Computed properties of MgPt2AlGa (Fmm2)

This crystal was built from MgPt2Ga2 (Pmmn) by replacing 50% of the Ga by Al in an ordered pattern.

How was it computed?
r2SCAN: meta-GGA DFT (VASP), gave the structure
PBEsol: plane-wave DFT (VASP), relaxed for itself
PET-MAD-S 1.6: machine-learned potential, relaxed for itself

Computing times, on virtual CPUs of a shared Intel Xeon server
Method | k-points | One run
r2SCAN (VASP) | 5×5×5 | not given
r2SCAN (GPAW) | 5×5×5 | 50 min on 8 CPUs
PBEsol (VASP) | 5×5×5 | not given
PET-MAD-S 1.6 | n/a | under 1 s on 1 CPU
One run is the wall time to compute the 20-atom cell from scratch, at fixed geometry with those k-points, plus any analysis of its bands, orbitals and charges, which differs between methods.

The density of states is a broadened average over interpolated bands, and can be 20% or more from the value at the Fermi level itself.

What does the calculation predict?
Property | Method and value
Formation energy (eV/atom) | r2SCAN gives −0.843, PBEsol gives −0.762, PET-MAD-S 1.6 gives −0.842
Volume per atom (Å³) | r2SCAN gives 16.63, PBEsol gives 16.53, PET-MAD-S 1.6 gives 16.74
Bulk modulus (GPa) | PET-MAD-S 1.6 gives 115
Density of states within 0.4 eV of E_F (states/eV per atom) | r2SCAN gives 0.36, PBEsol gives 0.37

It has no band gap in r2SCAN.

What is known of its stability?
At 0 K, PET-MAD-S 1.6 finds no imaginary vibration in a supercell of 80 atoms.

Where are the atoms?
The crystal is orthorhombic (Fmm2). Its primitive cell in extended XYZ format, in Å:
20
Lattice="-4.1035 4.3087 0 -4.1035 -4.3087 0 4.1035 0 9.4079" pbc="T T T"
Mg 0 0 1.74
Mg -4.104 0 1.74
Mg -2.052 -2.154 7.689
Mg -2.052 2.154 7.645
Ga 0 0 4.67
Ga -4.104 0 4.67
Ga -2.052 2.154 4.75
Ga -2.052 -2.154 1.674
Al -2.052 -2.154 4.732
Al 0 0 7.793
Al -4.104 0 7.793
Al -2.052 2.154 1.576
Pt -4.089 -2.154 0.007
Pt -4.118 2.154 0.007
Pt 2.052 0.008 9.37
Pt -2.052 -0.008 9.37
Pt -4.118 -2.154 3.246
Pt -4.089 2.154 3.246
Pt 2.052 0.03 6.18
Pt -2.052 -0.03 6.18